Crystal record: P4SeS5 (Cm)

This crystal was built from P2Se3 (C2/m; itself made from As2Se3 by substitution) by replacing 83.3% of the Se by S in an ordered pattern.

We optimised the atoms and lattice with plane-wave PBE+D3(BJ), keeping the symmetry. For comparison we relaxed it with r2SCAN+D4.

Computing times, on virtual CPUs of a shared Intel Xeon (Granite Rapids) server
Method | k-points | One run
PBE+D3(BJ) | 8×8×3 | 1.9 min on 1 CPU
r2SCAN+D4 | 8×8×3 | 92 s on 1 CPU
One run is the wall time to compute the 10-atom cell from scratch, at fixed geometry with those k-points, plus any analysis of its bands, orbitals and charges, which differs between methods.

The formation energy's elemental references include orthorhombic P and the S8 molecule.

The crystal is monoclinic (Cm). Its primitive cell in POSCAR format:
P4SeS5
1.0
0 -3.4165 0
-6.3424 1.7083 -0.0693
0.4409 0 -8.8085
P S Se
4 5 1
Direct
0.611 0.222 0.4218
0.3902 0.7804 0.5757
0.2062 0.4123 0.1415
0.7975 0.5951 0.8617
0.0377 0.0755 0.2872
0.9665 0.9331 0.706
0.7636 0.5273 0.3326
0.2391 0.4783 0.675
0.3628 0.7255 0.0276
0.6253 0.2506 0.9709

Property | PBE+D3(BJ) | r2SCAN+D4
Band gap (eV) | 0.00 | 0.12
Formation energy (eV/atom) | −0.120 | −0.067
Volume per atom (Å³) | 19.10 | 20.57
Bulk modulus (GPa) | 29 | n/a
Shear modulus (GPa) | 23 | n/a

It has no band gap in PBE+D3(BJ).

At 0 K, PBE+D3(BJ) finds no imaginary vibration at the zone centre.